Relaxed structures: Ca2Hf7O16

In Ca2Hf7O16, every Ca atom was replaced by Mg, Zn, Cd or Pb. Each began in the structure of Ca2Hf7O16, and the atoms and the lattice relaxed within its symmetry.

Ca2Hf7O16 (R-3), relaxed in r2SCAN (VASP):
{"group": "R-3", "cell": {"a": 6.304, "c": 26.285}, "sites": [["Ca", "6c", 0, 0, 0.3334], ["Hf", "3a", 0, 0, 0], ["Hf", "18f", 0.0018, 0.3721, 0.8857], ["O", "6c", 0, 0, 0.2377], ["O", "6c", 0, 0, 0.4269], ["O", "18f", 0.0071, 0.2869, 0.9593], ["O", "18f", 0.0135, 0.2872, 0.1362]]}

Ca2Hf7O16 (R-3), relaxed in PBEsol (VASP):
{"group": "R-3", "cell": {"a": 6.285, "c": 26.2}, "sites": [["Ca", "6c", 0, 0, 0.3333], ["Hf", "3a", 0, 0, 0], ["Hf", "18f", 0.0016, 0.3733, 0.8857], ["O", "6c", 0, 0, 0.2382], ["O", "6c", 0, 0, 0.4264], ["O", "18f", 0.0072, 0.2879, 0.9595], ["O", "18f", 0.0128, 0.288, 0.1361]]}

Mg2Hf7O16 (R-3), relaxed in PBEsol (VASP):
{"group": "R-3", "cell": {"a": 6.261, "c": 25.645}, "sites": [["Hf", "3a", 0, 0, 0], ["Hf", "18f", 0.004, 0.3798, 0.1121], ["Mg", "6c", 0, 0, 0.3261], ["O", "6c", 0, 0, 0.2267], ["O", "6c", 0, 0, 0.4106], ["O", "18f", 0.0112, 0.591, 0.6274], ["O", "18f", 0.0271, 0.7276, 0.1358]]}

Zn2Hf7O16 (R-3), relaxed in PBEsol (VASP):
{"group": "R-3", "cell": {"a": 6.259, "c": 25.561}, "sites": [["Hf", "3a", 0, 0, 0], ["Hf", "18f", 0.0035, 0.3816, 0.1117], ["O", "6c", 0, 0, 0.2192], ["O", "6c", 0, 0, 0.4069], ["O", "18f", 0.006, 0.566, 0.6263], ["O", "18f", 0.0285, 0.6329, 0.8024], ["Zn", "6c", 0, 0, 0.326]]}

Cd2Hf7O16 (R-3), relaxed in PBEsol (VASP):
{"group": "R-3", "cell": {"a": 6.286, "c": 26.291}, "sites": [["Cd", "6c", 0, 0, 0.331], ["Hf", "3a", 0, 0, 0], ["Hf", "18f", 0.0008, 0.6258, 0.1142], ["O", "6c", 0, 0, 0.2306], ["O", "6c", 0, 0, 0.4201], ["O", "18f", 0.0201, 0.294, 0.1366], ["O", "18f", 0.0327, 0.4078, 0.6253]]}

Pb2Hf7O16 (R-3), relaxed in PBEsol (VASP):
{"group": "R-3", "cell": {"a": 6.343, "c": 26.713}, "sites": [["Hf", "3a", 0, 0, 0], ["Hf", "18f", 0.0021, 0.3714, 0.884], ["O", "6c", 0, 0, 0.2348], ["O", "6c", 0, 0, 0.4306], ["O", "18f", 0.0072, 0.2747, 0.9561], ["O", "18f", 0.0125, 0.287, 0.1369], ["Pb", "6c", 0, 0, 0.3334]]}
